Relaxed structures: Sn3Si7

A uniaxial stress strained Sn3Si7 along [11-20]. Positive strain is tensile. The atoms and the rest of the lattice relaxed, so that the only stress is the imposed one.

Sn3Si7 (R3m), +1% uniaxial strain along [11-20], relaxed in PBEsol:
{"group": "Cm", "cell": {"a": 7.034, "b": 4.117, "c": 16.808, "beta": 97.8}, "sites": [["Si", "2a", 0.0004, 0.5, 0.4982], ["Si", "2a", 0.045, 0.5, 0.6382], ["Si", "2a", 0.0956, 0, 0.285], ["Si", "2a", 0.2013, 0.5, 0.1025], ["Si", "2a", 0.2476, 0.5, 0.244], ["Si", "2a", 0.3075, 0, 0.9205], ["Si", "2a", 0.3532, 0, 0.0613], ["Sn", "2a", 0.1465, 0, 0.4411], ["Sn", "2a", 0.3989, 0.5, 0.6952], ["Sn", "2a", 0.4539, 0.5, 0.8639]]}

Sn3Si7 (R3m), +2% uniaxial strain along [11-20], relaxed in PBEsol:
{"group": "Cm", "cell": {"a": 7.007, "b": 4.158, "c": 16.771, "beta": 97.57}, "sites": [["Si", "2a", 0.0013, 0.5, 0.4981], ["Si", "2a", 0.0441, 0.5, 0.6383], ["Si", "2a", 0.096, 0, 0.2849], ["Si", "2a", 0.2016, 0.5, 0.1024], ["Si", "2a", 0.2473, 0.5, 0.2441], ["Si", "2a", 0.3081, 0, 0.9204], ["Si", "2a", 0.3528, 0, 0.0615], ["Sn", "2a", 0.146, 0, 0.4412], ["Sn", "2a", 0.3993, 0.5, 0.6951], ["Sn", "2a", 0.4533, 0.5, 0.8641]]}

Sn3Si7 (R3m), +3% uniaxial strain along [11-20], relaxed in PBEsol:
{"group": "Cm", "cell": {"a": 6.981, "b": 4.199, "c": 16.733, "beta": 97.34}, "sites": [["Si", "2a", 0.0021, 0.5, 0.498], ["Si", "2a", 0.0433, 0.5, 0.6384], ["Si", "2a", 0.0965, 0, 0.2846], ["Si", "2a", 0.2019, 0.5, 0.1023], ["Si", "2a", 0.2471, 0.5, 0.2442], ["Si", "2a", 0.3088, 0, 0.9203], ["Si", "2a", 0.3524, 0, 0.0617], ["Sn", "2a", 0.1454, 0, 0.4412], ["Sn", "2a", 0.3999, 0.5, 0.695], ["Sn", "2a", 0.4527, 0.5, 0.8644]]}

Sn3Si7 (R3m), +3% uniaxial strain along [11-20], other dimensions held, relaxed in PBEsol:
{"group": "Cm", "cell": {"a": 7.061, "b": 4.199, "c": 16.843, "beta": 98.03}, "sites": [["Si", "2a", 0.1477, 0.5, 0.9387], ["Si", "2a", 0.1927, 0.5, 0.08], ["Si", "2a", 0.2522, 0, 0.7558], ["Si", "2a", 0.2987, 0, 0.8977], ["Si", "2a", 0.4032, 0.5, 0.7149], ["Si", "2a", 0.4555, 0, 0.3615], ["Si", "2a", 0.4983, 0, 0.502], ["Sn", "2a", 0.048, 0, 0.1357], ["Sn", "2a", 0.0996, 0, 0.3053], ["Sn", "2a", 0.3542, 0.5, 0.5583]]}
